Relaxed structures from a DFT study of S on Ge's site in Ge (Fd-3m)

They can include metastable forms and reference structures, such as a clean host or a free molecule. Learned potentials proposed many of the starting structures, and made any amorphous part.

A periodic cell (Ge53S, charge -1, net moment 1 μB), relaxed in DD-RSH-CAM:
54
Lattice="8.5147 -8.5147 0 8.5147 0 8.5147 0 -8.5147 8.5147" pbc="T T T"
S 8.648 -8.382 1.699
Ge 4.981 -3.534 2.108
Ge 7.718 -6.318 2.261
Ge 2.196 -0.799 2.26
Ge 3.548 -4.963 3.531
Ge 9.214 -10.733 3.601
Ge 6.295 -7.812 3.599
Ge 7.805 -9.222 4.931
Ge 10.651 -6.378 4.94
Ge 4.895 -6.388 4.993
Ge 2.124 -3.619 4.997
Ge 7.809 -3.511 4.97
Ge 5.003 -0.703 4.972
Ge 9.269 -13.574 6.429
Ge 12.077 -10.662 6.362
Ge 6.387 -10.645 6.351
Ge 3.457 -7.764 6.422
Ge 9.225 -7.803 6.36
Ge 6.365 -4.952 6.36
Ge 7.836 -12.067 7.734
Ge 4.962 -9.195 7.732
Ge 10.656 -9.226 7.759
Ge 7.801 -6.374 7.759
Ge 13.483 -6.371 7.753
Ge 4.958 -3.556 7.811
Ge 10.656 -3.548 7.754
Ge 8.084 -0.432 7.822
Ge 1.769 -6.751 7.943
Ge 11.928 -13.615 9.036
Ge 14.994 -10.549 9.038
Ge 6.401 -13.462 9.176
Ge 3.567 -10.631 9.174
Ge 9.227 -10.644 9.19
Ge 6.383 -7.803 9.189
Ge 12.071 -7.794 9.19
Ge 9.231 -4.959 9.19
Ge 10.681 -12.092 10.535
Ge 13.534 -9.226 10.541
Ge 4.937 -6.349 10.536
Ge 7.801 -3.494 10.541
Ge 7.819 -9.209 10.601
Ge 10.648 -6.38 10.604
Ge 14.903 -13.457 11.959
Ge 6.406 -10.622 12.045
Ge 12.087 -10.642 11.958
Ge 9.232 -7.797 12.044
Ge 12.12 -16.277 12.056
Ge 9.268 -13.423 12.056
Ge 13.496 -12.048 13.396
Ge 10.702 -9.224 13.406
Ge 7.809 -6.325 13.407
Ge 12.086 -13.457 14.85
Ge 14.956 -16.266 14.881
Ge 9.276 -10.592 14.882

A periodic cell (Ge53S, charge -2), relaxed in DD-RSH-CAM:
54
Lattice="8.5147 -8.5147 0 8.5147 0 8.5147 0 -8.5147 8.5147" pbc="T T T"
Ge 4.974 -3.54 2.111
Ge 7.71 -6.297 2.285
Ge 2.22 -0.806 2.29
Ge 9.184 -10.721 3.543
Ge 6.308 -7.844 3.539
Ge 3.544 -4.971 3.528
Ge 7.812 -9.216 4.915
Ge 10.652 -6.378 4.943
Ge 4.935 -6.395 4.966
Ge 2.121 -3.58 4.968
Ge 7.814 -3.437 5.057
Ge 5.077 -0.702 5.055
Ge 6.38 -10.649 6.318
Ge 9.253 -13.557 6.385
Ge 12.088 -10.674 6.377
Ge 3.47 -7.779 6.381
Ge 9.228 -7.802 6.364
Ge 6.356 -4.943 6.376
Ge 7.83 -12.059 7.713
Ge 4.968 -9.201 7.712
Ge 10.655 -9.233 7.765
Ge 7.796 -6.376 7.764
Ge 13.507 -6.392 7.756
Ge 10.632 -3.519 7.759
Ge 1.729 -6.787 7.898
Ge 4.919 -3.597 7.859
Ge 8.214 -0.292 8.03
Ge 11.878 -13.667 9.032
Ge 15.023 -10.52 8.997
Ge 6.397 -13.451 9.174
Ge 9.219 -10.652 9.194
Ge 3.576 -10.632 9.175
Ge 6.376 -7.812 9.193
Ge 12.076 -7.802 9.196
Ge 9.225 -4.954 9.197
Ge 10.63 -12.14 10.548
Ge 13.514 -9.28 10.535
Ge 4.891 -6.4 10.549
Ge 7.748 -3.514 10.535
S 9.743 -15.806 10.615
Ge 7.807 -9.222 10.611
Ge 10.637 -6.392 10.607
Ge 14.864 -13.494 11.956
Ge 12.05 -10.681 11.955
Ge 6.399 -10.631 12.075
Ge 9.223 -7.806 12.058
Ge 12.174 -16.331 12.16
Ge 9.213 -13.372 12.158
Ge 13.468 -12.076 13.401
Ge 10.673 -9.265 13.418
Ge 7.768 -6.353 13.419
Ge 12.064 -13.474 14.886
Ge 15.044 -16.335 14.981
Ge 9.202 -10.496 14.988

A periodic cell (Ge53S, charge -4), relaxed in DD-RSH-CAM:
54
Lattice="8.5147 -8.5147 0 8.5147 0 8.5147 0 -8.5147 8.5147" pbc="T T T"
Ge 2.085 -0.737 1.744
S 9.125 -7.34 2.101
Ge 5.147 -3.697 2.181
Ge 7.396 -5.948 2.465
Ge 9.327 -10.612 3.405
Ge 6.219 -7.759 3.599
Ge 3.565 -4.997 3.584
Ge 7.848 -9.18 4.782
Ge 10.588 -6.445 4.762
Ge 2.115 -3.533 4.932
Ge 5.014 -0.653 4.964
Ge 4.854 -6.436 5.113
Ge 7.887 -3.354 5.179
Ge 6.436 -10.608 6.249
Ge 9.218 -7.799 6.316
Ge 9.318 -13.581 6.371
Ge 12.121 -10.672 6.36
Ge 6.369 -4.928 6.402
Ge 3.447 -7.832 6.518
Ge 7.872 -12.044 7.643
Ge 10.664 -9.221 7.725
Ge 13.493 -6.44 7.655
Ge 4.969 -9.318 7.765
Ge 7.809 -6.388 7.773
Ge 10.734 -3.56 7.764
Ge 4.965 -3.553 7.897
Ge 1.763 -6.75 8.003
Ge 8.396 -0.189 8.253
Ge 6.415 -13.481 9.034
Ge 15.1 -10.476 9.013
Ge 11.919 -13.635 9.076
Ge 9.233 -10.641 9.172
Ge 6.373 -7.837 9.183
Ge 12.086 -7.8 9.185
Ge 9.251 -4.956 9.196
Ge 3.697 -10.808 9.318
Ge 13.544 -9.255 10.543
Ge 10.64 -12.106 10.566
Ge 7.817 -9.23 10.622
Ge 4.897 -6.427 10.575
Ge 10.652 -6.4 10.627
Ge 7.792 -3.506 10.563
Ge 12.004 -16.483 11.925
Ge 14.905 -13.517 11.95
Ge 12.076 -10.654 11.987
Ge 6.437 -10.645 12.124
Ge 9.242 -7.825 12.09
Ge 9.17 -13.282 12.178
Ge 13.493 -12.102 13.401
Ge 10.67 -9.284 13.491
Ge 7.764 -6.394 13.465
Ge 12.014 -13.563 14.778
Ge 15.079 -16.447 15.023
Ge 9.244 -10.462 15.16

A periodic cell (Ge53S, charge -3, net moment 1 μB), relaxed in DD-RSH-CAM:
54
Lattice="8.5147 -8.5147 0 8.5147 0 8.5147 0 -8.5147 8.5147" pbc="T T T"
Ge 5.014 -3.565 2.119
Ge 2.234 -0.819 2.151
Ge 7.625 -6.18 2.303
Ge 9.236 -10.7 3.505
Ge 6.29 -7.802 3.542
Ge 3.555 -4.968 3.544
Ge 7.832 -9.199 4.852
Ge 10.629 -6.407 4.876
Ge 4.917 -6.406 5.001
Ge 2.115 -3.571 4.965
Ge 7.837 -3.41 5.103
Ge 5.069 -0.686 5.052
Ge 6.408 -10.63 6.283
Ge 9.224 -7.804 6.348
Ge 9.281 -13.565 6.393
Ge 12.097 -10.68 6.381
Ge 3.461 -7.774 6.42
Ge 6.353 -4.937 6.387
Ge 7.841 -12.052 7.692
Ge 4.974 -9.225 7.709
Ge 13.508 -6.396 7.734
Ge 10.656 -3.534 7.748
Ge 10.657 -9.229 7.756
Ge 7.799 -6.38 7.764
Ge 1.72 -6.79 7.946
Ge 4.915 -3.602 7.885
Ge 8.255 -0.258 8.096
Ge 15.036 -10.512 9.001
Ge 11.868 -13.675 9.057
Ge 6.393 -13.438 9.146
Ge 3.622 -10.686 9.184
Ge 9.22 -10.648 9.191
Ge 6.373 -7.819 9.19
Ge 12.08 -7.798 9.194
Ge 9.232 -4.954 9.195
Ge 13.522 -9.269 10.542
Ge 7.761 -3.512 10.545
S 9.553 -15.873 10.587
Ge 10.622 -12.133 10.564
Ge 7.807 -9.223 10.619
Ge 4.888 -6.415 10.564
Ge 10.646 -6.387 10.614
Ge 14.874 -13.501 11.955
Ge 12.055 -10.672 11.965
Ge 12.136 -16.392 12.106
Ge 6.408 -10.635 12.096
Ge 9.23 -7.805 12.066
Ge 9.183 -13.349 12.167
Ge 13.474 -12.082 13.402
Ge 10.676 -9.261 13.44
Ge 7.772 -6.357 13.436
Ge 12.047 -13.508 14.847
Ge 15.063 -16.357 15.001
Ge 9.213 -10.471 15.039
